Relaxed structures: SnSiGe2

A uniaxial stress strained SnSiGe2 along [100]. Positive strain is tensile. Indices refer to the conventional cell of the ordered crystal (P-4m2). On the cubic axes of the simpler crystal in which Si and Sn aren't told apart, [100] is of the type <110>. The atoms and the rest of the lattice relaxed, so that the only stress is the imposed one.

SnSiGe2 (P-4m2), -1% uniaxial strain along [100], relaxed in LDA (VASP):
{"group": "Pmm2", "cell": {"a": 4.037, "b": 4.079, "c": 5.813}, "sites": [["Ge", "1b", 0, 0.5, 0.7266], ["Ge", "1c", 0.5, 0, 0.2749], ["Si", "1d", 0.5, 0.5, 0.4994], ["Sn", "1a", 0, 0, 0.9991]]}

SnSiGe2 (P-4m2), -2% uniaxial strain along [100], relaxed in LDA (VASP):
{"group": "Pmm2", "cell": {"a": 3.996, "b": 4.085, "c": 5.836}, "sites": [["Ge", "1b", 0, 0.5, 0.7275], ["Ge", "1c", 0.5, 0, 0.2759], ["Si", "1d", 0.5, 0.5, 0.4986], ["Sn", "1a", 0, 0, 0.998]]}

SnSiGe2 (P-4m2), -3% uniaxial strain along [100], relaxed in LDA (VASP):
{"group": "Pmm2", "cell": {"a": 3.955, "b": 4.095, "c": 5.86}, "sites": [["Ge", "1b", 0, 0.5, 0.7286], ["Ge", "1c", 0.5, 0, 0.2772], ["Si", "1d", 0.5, 0.5, 0.4976], ["Sn", "1a", 0, 0, 0.9966]]}

SnSiGe2 (P-4m2), -3% uniaxial strain along [100], other dimensions held, relaxed in LDA (VASP):
{"group": "Pmm2", "cell": {"a": 3.955, "b": 4.078, "c": 5.79}, "sites": [["Ge", "1b", 0, 0.5, 0.7279], ["Ge", "1c", 0.5, 0, 0.277], ["Si", "1d", 0.5, 0.5, 0.4979], ["Sn", "1a", 0, 0, 0.9971]]}
